SnPb5O8 (P42212)

This crystal was built from Pb3O4 (P42/mbc) by replacing 16.7% of the Pb by Sn in an ordered pattern.

Method
The geometry is from PBEsol (420 eV cutoff) under symmetry constraints. Values from the machine-learned potential MACE-MPA-0 and r2SCAN follow a separate relaxation.

Computing times, on virtual CPUs of a shared Intel Xeon (Granite Rapids) server
Method | k-points | One run
PBEsol | 3×3×3 | 4.6 min on 1 CPU
r2SCAN | 3×3×3 | 62 s on 2 CPUs
MACE-MPA-0 | n/a | under 1 s on 1 CPU
One run is the wall time to compute the 28-atom cell from scratch, at fixed geometry with those k-points, plus any analysis of its bands, orbitals and charges, which differs between methods.

Spin-orbit coupling is left out of the properties listed below, though the crystal holds Pb.

Structure
data_SnPb5O8
_symmetry_space_group_name_H-M 'P42212'
_symmetry_Int_Tables_number 94
_cell_length_a 8.79
_cell_length_b 8.79
_cell_length_c 6.531
_cell_angle_alpha 90
_cell_angle_beta 90
_cell_angle_gamma 90
loop_
_atom_site_label
_atom_site_fract_x
_atom_site_fract_y
_atom_site_fract_z
O1 0.3692 0.4054 0.2605
O2 0.1664 0.1664 0
O3 0.3282 0.6718 0
Pb1 0.3377 0.1422 0.2476
Sn1 0 0 0
Pb2 0 0 0.5

Sn has 6 O at 2.07 to 2.11 Å.

Properties
Property | PBEsol | MACE-MPA-0 | r2SCAN
Band gap (eV) | 1.39 | n/a | 1.81
Formation energy (eV/atom) | −1.231 | −1.368 | −1.355
Volume per atom (Å³) | 18.02 | 19.14 | 18.17
Bulk modulus (GPa) | n/a | 45 | 53
Harmonic-mean electron mass (m_e) | 0.360 | n/a | 0.390
Harmonic-mean hole mass (m_e) | n/a | n/a | 1.26

In PBEsol the gap is indirect; the valence edge is mainly O p and Pb s.

Stability
At 0 K, PBEsol finds almost no stiffness against one strain, though r2SCAN finds no imaginary vibration at the zone centre. Its PBEsol energy of mixing from Pb3O4 and Sn3O4 in the P42/mbc structure is −102 meV/atom.